Computed properties of AuPO2 (Pm)

This crystal was built from AuPS2 (Pm) by replacing S by O.

VASP relaxed the cell in r2SCAN+D3(BJ), with PBE PAW potentials (O, P, Au), a 520 eV cutoff, Gaussian smearing of 0.1 eV. That geometry also served for the hybrid HSE06+D3(BJ) (VASP). A copy was also relaxed with rev-vdW-DF2 (VASP).

Computing times, on virtual CPUs of a shared Intel Xeon server
Method | k-points | One run
r2SCAN+D3(BJ) (VASP) | 6×10×7 | 1.8 min on 1 CPU
rev-vdW-DF2 (VASP) | 6×10×7 | 68 s on 1 CPU
r2SCAN+rVV10 (VASP) | 6×10×7 | 2.7 min on 1 CPU
B3PW91 (VASP) | 4×6×4 | 2.5 min on 12 CPUs
HSE06+D3(BJ) (VASP) | 4×6×4 | 3.9 min on 12 CPUs
RPA@r2SCAN (VASP) | n/a | 1.9 h on 8 CPUs
One run is the wall time to compute the 4-atom cell from scratch, at fixed geometry with those k-points, plus any analysis of its bands, orbitals and charges, which differs between methods. The RPA's time for a cell covers about twenty starts of its program, on the primitive cell and several k-meshes, which count as one run.

The cell's proportions changed by 29% as it relaxed. The formation energy's elemental references include orthorhombic P.

Band gap (eV): r2SCAN+D3(BJ) gives 0.29, HSE06+D3(BJ) gives 0.90, rev-vdW-DF2 gives 0.10
Formation energy (eV/atom): r2SCAN+D3(BJ) gives −1.243, rev-vdW-DF2 gives −1.176
Volume per atom (Å³): r2SCAN+D3(BJ) gives 14.86, rev-vdW-DF2 gives 15.29
Bulk modulus (GPa): r2SCAN+D3(BJ) gives 52, rev-vdW-DF2 gives 45
Shear modulus (GPa): r2SCAN+D3(BJ) gives 29, rev-vdW-DF2 gives 25
Highest TO phonon at Γ (cm⁻¹): rev-vdW-DF2 gives 1037

The hybrid B3PW91 in the program VASP disagrees on the band gap, giving 1.33 eV.

At 0 K, rev-vdW-DF2 finds no imaginary vibration at the zone centre. The RPA's numerical error is about 5 meV per atom in a crystal with a clear gap and 15 in one without, or at times three times that, so it doesn't resolve smaller differences. In RPA@r2SCAN (VASP), at the r2SCAN+D3(BJ) geometry, this crystal's formation energy from the elements is −1.129 eV/atom.

The crystal is monoclinic (Pm). Its primitive cell in fractional coordinates:
a, b, c = 5.251, 2.744, 4.208 Å; α, β, γ = 90°, 101.41°, 90°
P 0.629 0 0.1276
O 0.3853 0 0.8705
O 0.61 0.5 0.3483
Au 0.0147 0 0.9879